Relaxed structures: GaAlSb2

In strained GaAlSb2, one Al atom in 8 was replaced by Cd or Hg. All runs used one cell of 32 atoms, in which the atoms and the lattice normal to the strained plane relaxed.

Cd substituting for Al in GaAlSb2 (Cm), under -1.5% of biaxial strain in the (11-20) plane, 1 in 8, relaxed in PBE (VASP):
32
Lattice="7.1138 -7.4873 0 7.1138 7.4873 0 -7.1138 0 8.8961" pbc="T T T"
Ga 7.135 -4.969 0
Sb 0.859 -0.031 0
Al 3.544 0.021 0
Sb 7.927 -0.032 0
Cd 10.697 -0.002 0
Ga 7.062 2.469 0
Sb 4.398 2.555 0
Sb 11.608 2.621 0
Sb 8.009 -3.753 2.236
Al 3.575 -3.728 2.216
Sb 4.407 -1.199 2.223
Ga 7.068 -1.245 2.209
Sb 8.006 3.694 2.211
Ga 0.02 -1.272 2.255
Al 3.578 3.746 2.264
Sb 4.491 6.225 2.299
Sb 4.451 -4.982 4.424
Al -3.538 -0.012 4.439
Sb 8.01 -0.031 4.426
Ga 0.008 2.489 4.447
Ga 7.121 2.489 4.449
Sb 0.896 -0.031 4.47
Al 3.575 -0.012 4.457
Sb 4.451 2.505 4.472
Al 3.578 -3.741 6.633
Sb 4.491 -1.262 6.597
Ga 7.133 -1.272 6.641
Sb 0.896 -3.753 6.66
Sb -2.707 -1.199 6.673
Ga -0.046 -1.245 6.687
Sb 0.893 3.694 6.685
Al 3.575 3.759 6.68

Hg substituting for Al in GaAlSb2 (Cm), under -1.5% of biaxial strain in the (11-20) plane, 1 in 8, spin-polarized, relaxed in PBE (VASP):
32
Lattice="7.1138 -7.4873 0 7.1138 7.4873 0 -7.1138 0 8.8953" pbc="T T T"
Ga 7.137 -4.972 0
Sb 0.863 -0.03 0
Al 3.547 0.021 0
Sb 7.914 -0.033 0
Hg 10.675 -0.002 0
Ga 7.066 2.475 0
Sb 4.401 2.554 0
Sb 11.609 2.616 0
Sb 8.01 -3.754 2.236
Al 3.575 -3.731 2.218
Sb 4.408 -1.203 2.224
Ga 7.07 -1.249 2.215
Sb 8.007 3.695 2.213
Ga 0.023 -1.27 2.252
Al 3.577 3.748 2.26
Sb 4.493 6.228 2.295
Sb 4.452 -4.98 4.426
Al -3.539 -0.009 4.438
Sb 8.01 -0.03 4.427
Ga 0.009 2.488 4.446
Ga 7.123 2.488 4.449
Sb 0.897 -0.03 4.468
Al 3.575 -0.009 4.457
Sb 4.452 2.507 4.469
Al 3.577 -3.739 6.636
Sb 4.493 -1.259 6.6
Ga 7.136 -1.27 6.644
Sb 0.896 -3.754 6.66
Sb -2.706 -1.203 6.672
Ga -0.044 -1.249 6.68
Sb 0.894 3.695 6.683
Al 3.575 3.756 6.677
